Relaxed structures: Mg4RhAg

In Mg4RhAg, every Ag atom was replaced by Pd, Cd or Au. Each began in the structure of Mg4RhAg, and the atoms and the lattice relaxed within its symmetry.

Mg4RhAg (P4/mmm), relaxed in SCAN+rVV10 (VASP):
{"group": "P4/mmm", "cell": {"a": 3.247, "c": 9.939}, "sites": [["Ag", "1d", 0.5, 0.5, 0.5], ["Mg", "2g", 0, 0, 0.3409], ["Mg", "2h", 0.5, 0.5, 0.1373], ["Rh", "1a", 0, 0, 0]]}

Mg4RhAg (P4/mmm), relaxed in HSE12s (our DFT code):
{"group": "P4/mmm", "cell": {"a": 3.246, "c": 10.335}, "sites": [["Ag", "1d", 0.5, 0.5, 0.5], ["Mg", "2g", 0, 0, 0.3361], ["Mg", "2h", 0.5, 0.5, 0.1338], ["Rh", "1a", 0, 0, 0]]}

Mg4RhAg (P4/mmm), relaxed in WC (SIESTA):
{"group": "P4/mmm", "cell": {"a": 3.267, "c": 10.074}, "sites": [["Ag", "1d", 0.5, 0.5, 0.5], ["Mg", "2g", 0, 0, 0.3386], ["Mg", "2h", 0.5, 0.5, 0.1389], ["Rh", "1a", 0, 0, 0]]}

Mg4RhPd (P4/mmm), relaxed in PBEsol (our DFT code):
{"group": "P4/mmm", "cell": {"a": 3.183, "c": 10.188}, "sites": [["Mg", "2g", 0, 0, 0.3514], ["Mg", "2h", 0.5, 0.5, 0.1404], ["Pd", "1d", 0.5, 0.5, 0.5], ["Rh", "1a", 0, 0, 0]]}

Mg4RhPd (P4/mmm), relaxed in SCAN+rVV10 (VASP):
{"group": "P4/mmm", "cell": {"a": 3.185, "c": 9.979}, "sites": [["Mg", "2g", 0, 0, 0.3524], ["Mg", "2h", 0.5, 0.5, 0.1403], ["Pd", "1d", 0.5, 0.5, 0.5], ["Rh", "1a", 0, 0, 0]]}

Mg4RhPd (P4/mmm), relaxed in HSE06 (our DFT code):
{"group": "P4/mmm", "cell": {"a": 3.197, "c": 10.263}, "sites": [["Mg", "2g", 0, 0, 0.3516], ["Mg", "2h", 0.5, 0.5, 0.1382], ["Pd", "1d", 0.5, 0.5, 0.5], ["Rh", "1a", 0, 0, 0]]}

Mg4RhCd (P4/mmm), relaxed in PBEsol (our DFT code):
{"group": "P4/mmm", "cell": {"a": 3.32, "c": 10.076}, "sites": [["Cd", "1d", 0.5, 0.5, 0.5], ["Mg", "2g", 0, 0, 0.3229], ["Mg", "2h", 0.5, 0.5, 0.1342], ["Rh", "1a", 0, 0, 0]]}

Mg4RhCd (P4/mmm), relaxed in SCAN+rVV10 (VASP):
{"group": "P4/mmm", "cell": {"a": 3.257, "c": 10.396}, "sites": [["Cd", "1d", 0.5, 0.5, 0.5], ["Mg", "2g", 0, 0, 0.3249], ["Mg", "2h", 0.5, 0.5, 0.1304], ["Rh", "1a", 0, 0, 0]]}

Mg4RhCd (P4/mmm), relaxed in HSE06 (our DFT code):
{"group": "P4/mmm", "cell": {"a": 3.275, "c": 10.642}, "sites": [["Cd", "1d", 0.5, 0.5, 0.5], ["Mg", "2g", 0, 0, 0.3221], ["Mg", "2h", 0.5, 0.5, 0.1289], ["Rh", "1a", 0, 0, 0]]}

Mg4RhAu (P4/mmm), relaxed in PBEsol (our DFT code):
{"group": "P4/mmm", "cell": {"a": 3.264, "c": 9.901}, "sites": [["Au", "1d", 0.5, 0.5, 0.5], ["Mg", "2g", 0, 0, 0.3423], ["Mg", "2h", 0.5, 0.5, 0.1396], ["Rh", "1a", 0, 0, 0]]}

Mg4RhAu (P4/mmm), relaxed in SCAN+rVV10 (VASP):
{"group": "P4/mmm", "cell": {"a": 3.256, "c": 9.728}, "sites": [["Au", "1d", 0.5, 0.5, 0.5], ["Mg", "2g", 0, 0, 0.3453], ["Mg", "2h", 0.5, 0.5, 0.1401], ["Rh", "1a", 0, 0, 0]]}

Mg4RhAu (P4/mmm), relaxed in HSE12s (our DFT code):
{"group": "P4/mmm", "cell": {"a": 3.269, "c": 9.995}, "sites": [["Au", "1d", 0.5, 0.5, 0.5], ["Mg", "2g", 0, 0, 0.3421], ["Mg", "2h", 0.5, 0.5, 0.1372], ["Rh", "1a", 0, 0, 0]]}

Mg4RhAu (P4/mmm), relaxed in WC (SIESTA):
{"group": "P4/mmm", "cell": {"a": 3.282, "c": 9.869}, "sites": [["Au", "1d", 0.5, 0.5, 0.5], ["Mg", "2g", 0, 0, 0.3417], ["Mg", "2h", 0.5, 0.5, 0.141], ["Rh", "1a", 0, 0, 0]]}
